Magnetic moments of AuCoO3 (Cmcm)

The starting structure is that of InGaO3 (P63/mmc), with Ga replaced by Co, and In replaced by Au.

VASP relaxed the atoms and the lattice in PBE+U, with PBE PAW potentials (O, Co, Au), a 520 eV cutoff, Gaussian smearing of 0.05 eV, U = 3.32 eV on Co d and 7×4×2 k-points along the computed cell's own vectors. r2SCAN was run once at that geometry, with no U, from the same starting spins. The spins are collinear and spin–orbit coupling is left out, so no moment has an orbital part. An atom's moment is the part within a sphere round it, so the atoms' moments needn't add up to the cell's. In a test, such moments on V to Ni lay typically 0.2 to 0.4 μB from measured ordered moments. In a test, a search of spin orders like the one below ended with antiparallel spins for three in four known antiferromagnets, and with parallel ones for seven in eight ferromagnets.

Computing times, on virtual CPUs of a shared Intel Xeon server
Method | k-points | Work | Runs | Total CPU time
PBE+U (VASP) | 7×4×2 | 1 cell of 20 atoms, relaxed | 33 | 22 h
r2SCAN (VASP) | 7×4×2 | 1 cell of 20 atoms, fixed geometry | 1 | 5.7 h
A total includes any relaxation, mostly from another method's geometry, and further runs for band edges, spin states, other properties or references, whose cells and meshes can differ.

A machine-learned potential finds that the relaxed structure, once disturbed, distorts and gains about 77 meV per atom or more. In a metal, r2SCAN tends to overstate moments. The PBE+U formation energy is against the pure elements, each relaxed by the same method but with no U on Co. It includes the fitted corrections of Wang et al. (2021) that the Materials Project uses: −0.687 eV for each O and −1.638 eV for each Co. In a test on known compounds, such values lay typically 0.05 eV per atom from measured enthalpies, and over 0.18 in one case of ten. It doesn't show whether the crystal is stable against other compounds.

The crystal is orthorhombic (Cmcm). Its 20-atom cell in POSCAR format:
AuCoO3
1.0
3.4291 0 0
0 5.7267 0
0 0 12.2434
O Co Au
12 4 4
Direct
0 0.3293 0.4229
0.5 0.1707 0.9229
0.5 0.1707 0.5771
0 0.3293 0.0771
0 0.985 0.25
0 0.015 0.75
0.5 0.8293 0.4229
0 0.6707 0.9229
0 0.6707 0.5771
0.5 0.8293 0.0771
0.5 0.485 0.25
0.5 0.515 0.75
0.5 0.1706 0.75
0 0.3293 0.25
0 0.6706 0.75
0.5 0.8294 0.25
0 0 0.5
0 0 0
0.5 0.5 0.5
0.5 0.5 0

Spin moments in μB, in the same order of atoms:
PBE+U: 0.02 −0.02 −0.02 0.02 0.20 0.20 −0.02 0.02 0.02 −0.02 −0.20 −0.20 2.72 −2.72 −2.72 2.72 −0.06 −0.06 0.06 0.06
r2SCAN: −0.03 0.03 0.03 −0.03 0.22 0.22 0.03 −0.03 −0.03 0.03 −0.22 −0.22 2.73 −2.73 −2.73 2.73 0.00 0.00 0.00 0.00

Property | Method and value
Net spin moment of the 20-atom cell | PBE+U gives 0.01 μB, r2SCAN gives 0.00 μB
Formation energy | PBE+U gives −0.672 eV/atom
Volume | PBE+U gives 12.02 Å³ per atom

In PBE+U the state given has antiparallel spins that cancel, and no gap or one of under 0.1 eV. Its spins started with sizes of 4 μB on Co. The cell was doubled to hold this order. The crystal was first relaxed from a start with parallel spins, and two other patterns of signs were then tried at that geometry. The lower lay 86 meV per atom of Co below the first state, so it was relaxed in its turn and is the one given. The first had parallel spins, with a net moment of 12.80 μB for this cell. An order that wasn't tried may lie lower. The relaxation kept the symmetry of the atoms and their starting spins. Any distortions of under 0.02 Å were then averaged out. The crystal started in the space group P63/mmc and ended in Cmcm. That change may belong to this one state at 0 K, and need not be seen in a sample.